Crystal record: TaMoGeSi3 (Amm2)

TaMoGeSi3 was derived from WMoGeSi3 (Amm2; itself made from WSi2 by substitution) by replacing W by Ta.

How was it computed?
Structure relaxed by PBEsol in the program ABINIT. Relaxed separately: the machine-learned potential PET-OMat-S, r2SCAN (VASP) and BLYP (Quantum ESPRESSO).

Computing times, on virtual CPUs of a shared server
Method | k-points | One run
PBEsol (ABINIT) | 9×10×10 | 2.4 min on 12 CPUs
BLYP (Quantum ESPRESSO) | 9×10×10 | not given
r2SCAN (VASP) | 9×10×10 | not given
PET-OMat-S | n/a | under 1 s on 1 CPU
One run is the wall time to compute the 6-atom cell from scratch, at fixed geometry with those k-points, plus any analysis of its bands, orbitals and charges, which differs between methods.

The density of states is a broadened average over interpolated bands, and can be 20% or more from the value at the Fermi level itself.

Where are the atoms?
The crystal is orthorhombic (Amm2). Its primitive cell in POSCAR format:
TaMoGeSi3
1.0
4.6028 0 0
0 2.3031 4.0272
0 -2.3031 4.0272
Si Ge Mo Ta
3 1 1 1
Direct
0 0.3337 0.3337
0.5 0.1652 0.1652
0.5 0.8365 0.8365
0 0.667 0.667
0 0.0001 0.0001
0.5 0.4975 0.4975

What does the calculation predict?
Property | PBEsol | PET-OMat-S | r2SCAN | BLYP
Formation energy (eV/atom) | −0.447 | −0.338 | −0.304 | −0.008
Volume per atom (Å³) | 14.23 | 14.57 | 14.37 | 15.42
Bulk modulus (GPa) | n/a | 177 | n/a | n/a
Density of states at E_F (states/eV per atom) | 0.27 | n/a | 0.25 | 0.30

It has no band gap in PBEsol, and the states at the Fermi level are mainly Mo d and Ta d.

What is known of its stability?
At 0 K, PET-OMat-S finds no imaginary vibration in a supercell of 48 atoms.